Relaxed structures: Ca3Mg2Al7

In Ca3Mg2Al7, one Al atom in 21 (6-fold site) was replaced by Ga or Hg. All runs used one cell of 36 atoms, in which the atoms and the lattice relaxed.

Ca3Mg2Al7 (C2/m), relaxed in r2SCAN (VASP):
{"group": "C2/m", "cell": {"a": 9.861, "b": 5.691, "c": 9.694, "beta": 109.9}, "sites": [["Al", "2d", 0, 0.5, 0.5], ["Al", "4i", 0.0882, 0.5, 0.2567], ["Al", "8j", 0.1661, 0.2464, 0.7434], ["Ca", "2a", 0, 0, 0], ["Ca", "4i", 0.1423, 0, 0.4273], ["Mg", "4i", 0.1654, 0.5, 0.996]]}

Ca3Mg2Al7 (C2/m), relaxed in HSEsol (our DFT code):
{"group": "C2/m", "cell": {"a": 9.846, "b": 5.681, "c": 9.656, "beta": 109.95}, "sites": [["Al", "2d", 0, 0.5, 0.5], ["Al", "4i", 0.0888, 0.5, 0.2575], ["Al", "8j", 0.1662, 0.2458, 0.7427], ["Ca", "2a", 0, 0, 0], ["Ca", "4i", 0.1421, 0, 0.4268], ["Mg", "4i", 0.1652, 0.5, 0.9955]]}

Ca3Mg2Al7 (C2/m), relaxed in HSE06 (our DFT code):
{"group": "C2/m", "cell": {"a": 9.918, "b": 5.722, "c": 9.706, "beta": 109.98}, "sites": [["Al", "2d", 0, 0.5, 0.5], ["Al", "4i", 0.0888, 0.5, 0.2573], ["Al", "8j", 0.1664, 0.2458, 0.7429], ["Ca", "2a", 0, 0, 0], ["Ca", "4i", 0.142, 0, 0.4264], ["Mg", "4i", 0.1652, 0.5, 0.9954]]}

Ga substituting for Al (6-fold site) in Ca3Mg2Al7 (C2/m), 1 in 21, relaxed in PBEsol (our DFT code):
{"group": "C2/m", "cell": {"a": 9.789, "b": 16.954, "c": 9.695, "beta": 109.79}, "sites": [["Al", "4h", 0, 0.1668, 0.5], ["Al", "4i", 0.0876, 0.5, 0.2571], ["Al", "8j", 0.0891, 0.1666, 0.2581], ["Al", "8j", 0.1654, 0.2516, 0.7421], ["Al", "8j", 0.1656, 0.4158, 0.7431], ["Al", "8j", 0.1659, 0.082, 0.7417], ["Ca", "2a", 0, 0, 0], ["Ca", "4g", 0, 0.3335, 0], ["Ca", "4i", 0.1431, 0, 0.4279], ["Ca", "8j", 0.1424, 0.3336, 0.4281], ["Ga", "2d", 0, 0.5, 0.5], ["Mg", "4i", 0.1654, 0.5, 0.9964], ["Mg", "8j", 0.1651, 0.1667, 0.9954]]}

Ga substituting for Al (6-fold site) in Ca3Mg2Al7 (C2/m), 1 in 21, relaxed in r2SCAN (VASP):
{"group": "C2/m", "cell": {"a": 9.843, "b": 17.044, "c": 9.706, "beta": 109.85}, "sites": [["Al", "4h", 0, 0.1668, 0.5], ["Al", "4i", 0.0868, 0.5, 0.2557], ["Al", "8j", 0.0888, 0.1666, 0.2571], ["Al", "8j", 0.1657, 0.2516, 0.7431], ["Al", "8j", 0.1661, 0.4159, 0.7447], ["Al", "8j", 0.1662, 0.0821, 0.7427], ["Ca", "2a", 0, 0, 0], ["Ca", "4g", 0, 0.3336, 0], ["Ca", "4i", 0.1431, 0, 0.4277], ["Ca", "8j", 0.1422, 0.3337, 0.4279], ["Ga", "2d", 0, 0.5, 0.5], ["Mg", "4i", 0.1656, 0.5, 0.9966], ["Mg", "8j", 0.165, 0.1667, 0.9954]]}

Ga substituting for Al (6-fold site) in Ca3Mg2Al7 (C2/m), 1 in 21, relaxed in HSEsol (our DFT code):
{"group": "C2/m", "cell": {"a": 9.828, "b": 17.014, "c": 9.667, "beta": 109.91}, "sites": [["Al", "4h", 0, 0.1668, 0.5], ["Al", "4i", 0.0874, 0.5, 0.2567], ["Al", "8j", 0.0895, 0.1666, 0.2578], ["Al", "8j", 0.1658, 0.2518, 0.7424], ["Al", "8j", 0.166, 0.4158, 0.7436], ["Al", "8j", 0.1663, 0.0819, 0.742], ["Ca", "2a", 0, 0, 0], ["Ca", "4g", 0, 0.3335, 0], ["Ca", "4i", 0.1428, 0, 0.4273], ["Ca", "8j", 0.1421, 0.3336, 0.4275], ["Ga", "2d", 0, 0.5, 0.5], ["Mg", "4i", 0.1654, 0.5, 0.996], ["Mg", "8j", 0.165, 0.1667, 0.9949]]}

Ga substituting for Al (6-fold site) in Ca3Mg2Al7 (C2/m), 1 in 21, relaxed in HSE06 (our DFT code):
{"group": "C2/m", "cell": {"a": 9.9, "b": 17.139, "c": 9.723, "beta": 109.94}, "sites": [["Al", "4h", 0, 0.1668, 0.5], ["Al", "4i", 0.0873, 0.5, 0.2561], ["Al", "8j", 0.0894, 0.1666, 0.2576], ["Al", "8j", 0.166, 0.2518, 0.7426], ["Al", "8j", 0.1664, 0.0819, 0.7422], ["Al", "8j", 0.1664, 0.4157, 0.7443], ["Ca", "2a", 0, 0, 0], ["Ca", "4g", 0, 0.3336, 0], ["Ca", "4i", 0.1426, 0, 0.4269], ["Ca", "8j", 0.142, 0.3336, 0.4271], ["Ga", "2d", 0, 0.5, 0.5], ["Mg", "4i", 0.1655, 0.5, 0.9961], ["Mg", "8j", 0.1649, 0.1667, 0.9947]]}

Hg substituting for Al (6-fold site) in Ca3Mg2Al7 (C2/m), 1 in 21, relaxed in PBEsol (our DFT code):
{"group": "C2/m", "cell": {"a": 9.834, "b": 17.031, "c": 9.681, "beta": 109.85}, "sites": [["Al", "4h", 0, 0.167, 0.5], ["Al", "4i", 0.0883, 0.5, 0.2542], ["Al", "8j", 0.0892, 0.1665, 0.2583], ["Al", "8j", 0.1652, 0.2518, 0.7419], ["Al", "8j", 0.1663, 0.082, 0.7417], ["Al", "8j", 0.1676, 0.415, 0.746], ["Ca", "2a", 0, 0, 0], ["Ca", "4g", 0, 0.334, 0], ["Ca", "4i", 0.1403, 0, 0.4261], ["Ca", "8j", 0.1428, 0.3326, 0.4264], ["Hg", "2d", 0, 0.5, 0.5], ["Mg", "4i", 0.1668, 0.5, 0.9965], ["Mg", "8j", 0.1644, 0.1672, 0.9948]]}

Hg substituting for Al (6-fold site) in Ca3Mg2Al7 (C2/m), 1 in 21, relaxed in r2SCAN (VASP):
{"group": "C2/m", "cell": {"a": 9.882, "b": 17.115, "c": 9.704, "beta": 109.88}, "sites": [["Al", "4h", 0, 0.167, 0.5], ["Al", "4i", 0.0877, 0.5, 0.2527], ["Al", "8j", 0.0887, 0.1665, 0.2572], ["Al", "8j", 0.1655, 0.2518, 0.743], ["Al", "8j", 0.1665, 0.0821, 0.7426], ["Al", "8j", 0.1682, 0.4151, 0.7478], ["Ca", "2a", 0, 0, 0], ["Ca", "4g", 0, 0.3341, 0], ["Ca", "4i", 0.1404, 0, 0.426], ["Ca", "8j", 0.1428, 0.3327, 0.4264], ["Hg", "2d", 0, 0.5, 0.5], ["Mg", "4i", 0.1669, 0.5, 0.9968], ["Mg", "8j", 0.1643, 0.1672, 0.9947]]}

Hg substituting for Al (6-fold site) in Ca3Mg2Al7 (C2/m), 1 in 21, relaxed in HSEsol (our DFT code):
{"group": "C2/m", "cell": {"a": 9.869, "b": 17.089, "c": 9.658, "beta": 109.94}, "sites": [["Al", "4h", 0, 0.167, 0.5], ["Al", "4i", 0.0881, 0.5, 0.254], ["Al", "8j", 0.0896, 0.1665, 0.258], ["Al", "8j", 0.1655, 0.2521, 0.7423], ["Al", "8j", 0.1666, 0.0818, 0.7419], ["Al", "8j", 0.1678, 0.4151, 0.7465], ["Ca", "2a", 0, 0, 0], ["Ca", "4g", 0, 0.334, 0], ["Ca", "4i", 0.1402, 0, 0.4255], ["Ca", "8j", 0.1426, 0.3327, 0.4258], ["Hg", "2d", 0, 0.5, 0.5], ["Mg", "4i", 0.1666, 0.5, 0.9963], ["Mg", "8j", 0.1643, 0.1671, 0.9942]]}

Hg substituting for Al (6-fold site) in Ca3Mg2Al7 (C2/m), 1 in 21, relaxed in HSE06 (our DFT code):
{"group": "C2/m", "cell": {"a": 9.941, "b": 17.215, "c": 9.717, "beta": 109.97}, "sites": [["Al", "4h", 0, 0.1671, 0.5], ["Al", "4i", 0.088, 0.5, 0.2531], ["Al", "8j", 0.0895, 0.1666, 0.2578], ["Al", "8j", 0.1657, 0.2521, 0.7425], ["Al", "8j", 0.1667, 0.0818, 0.742], ["Al", "8j", 0.1683, 0.4149, 0.7474], ["Ca", "2a", 0, 0, 0], ["Ca", "4g", 0, 0.3341, 0], ["Ca", "4i", 0.1399, 0, 0.425], ["Ca", "8j", 0.1425, 0.3327, 0.4255], ["Hg", "2d", 0, 0.5, 0.5], ["Mg", "4i", 0.1668, 0.5, 0.9964], ["Mg", "8j", 0.1641, 0.1673, 0.9939]]}
